Relaxed structures: GaAlAs2

In GaAlAs2, every As atom was replaced by N, P or Sb. Each began in the structure of GaAlAs2, and the atoms and the lattice relaxed within its symmetry.

GaAlAs2 (P-4m2), relaxed in LDA (VASP):
{"group": "P-4m2", "cell": {"a": 3.984, "c": 5.623}, "sites": [["Al", "1a", 0, 0, 0], ["As", "2g", 0, 0.5, 0.2505], ["Ga", "1c", 0.5, 0.5, 0.5]]}

GaAlP2 (P-4m2), relaxed in LDA (VASP):
{"group": "P-4m2", "cell": {"a": 3.835, "c": 5.417}, "sites": [["Al", "1a", 0, 0, 0], ["Ga", "1c", 0.5, 0.5, 0.5], ["P", "2g", 0, 0.5, 0.251]]}

GaAlSb2 (P-4m2), relaxed in LDA (VASP):
{"group": "P-4m2", "cell": {"a": 4.314, "c": 6.088}, "sites": [["Al", "1a", 0, 0, 0], ["Ga", "1c", 0.5, 0.5, 0.5], ["Sb", "2g", 0, 0.5, 0.2524]]}

GaAlP2 (P-4m2), held on the lattice of GaAlAs2, relaxed in LDA (VASP):
{"group": "P-4m2", "cell": {"a": 3.984, "c": 5.622}, "sites": [["Al", "1a", 0, 0, 0], ["Ga", "1c", 0.5, 0.5, 0.5], ["P", "2g", 0, 0.5, 0.2504]]}
